Relaxed structures: InAlP2

The amount of Te in InAlP2 was varied, by putting it in place of one P atom (site 5 of 8) in cells of 64 and 16 atoms. In each cell the atoms and the lattice relaxed.

Te substituting for P (site 5 of 8) in InAlP2 (R3m), 3.12% Te, relaxed in PBE:
{"group": "R3m", "cell": {"a": 8.144, "c": 79.657}, "sites": [["Al", "3a", 0, 0, 0.0024], ["Al", "3a", 0, 0, 0.1246], ["Al", "3a", 0, 0, 0.3748], ["Al", "3a", 0, 0, 0.5009], ["Al", "9b", 0.0004, 0.5002, 0.0026], ["Al", "9b", 0.0027, 0.5013, 0.4979], ["Al", "9b", 0.167, 0.3341, 0.708], ["Al", "9b", 0.184, 0.3681, 0.4571], ["In", "3a", 0, 0, 0.2505], ["In", "3a", 0, 0, 0.6276], ["In", "3a", 0, 0, 0.7484], ["In", "3a", 0, 0, 0.8727], ["In", "9b", 0.0001, 0.5, 0.2502], ["In", "9b", 0.0017, 0.5009, 0.8729], ["In", "9b", 0.0018, 0.5009, 0.7495], ["In", "9b", 0.1667, 0.3334, 0.9609], ["P", "3a", 0, 0, 0.095], ["P", "3a", 0, 0, 0.2182], ["P", "3a", 0, 0, 0.3449], ["P", "3a", 0, 0, 0.5953], ["P", "3a", 0, 0, 0.7164], ["P", "3a", 0, 0, 0.84], ["P", "3a", 0, 0, 0.9727], ["P", "9b", 0.0006, 0.5003, 0.5954], ["P", "9b", 0.0033, 0.5016, 0.8403], ["P", "9b", 0.1667, 0.3333, 0.3061], ["P", "9b", 0.1667, 0.3335, 0.0505], ["P", "9b", 0.1667, 0.3335, 0.5512], ["P", "9b", 0.167, 0.3341, 0.6781], ["P", "9b", 0.1679, 0.3357, 0.801], ["P", "9b", 0.1683, 0.3366, 0.4278], ["Te", "3a", 0, 0, 0.4671]]}

Te substituting for P (site 5 of 8) in InAlP2 (R3m), 12.5% Te, relaxed in PBE:
16
Lattice="-4.0914 0 0 -2.0457 -3.5432 0 -2.0457 1.1811 27.3962" pbc="T T T"
P -4.091 0 2.262
In -2.046 -1.181 3.194
P -2.046 -1.181 5.764
In -4.091 -2.362 6.691
P -4.091 -2.362 9.274
In -4.091 0 10.199
P -4.091 0 12.836
Al -2.046 -1.181 13.39
Te -6.137 -1.181 16.233
Al -4.091 -2.362 17.569
P -4.091 -2.362 19.89
In -4.091 0 20.889
P -4.091 0 23.475
Al -6.137 -1.181 24.189
P -6.137 -1.181 26.573
Al -4.091 -2.362 27.287
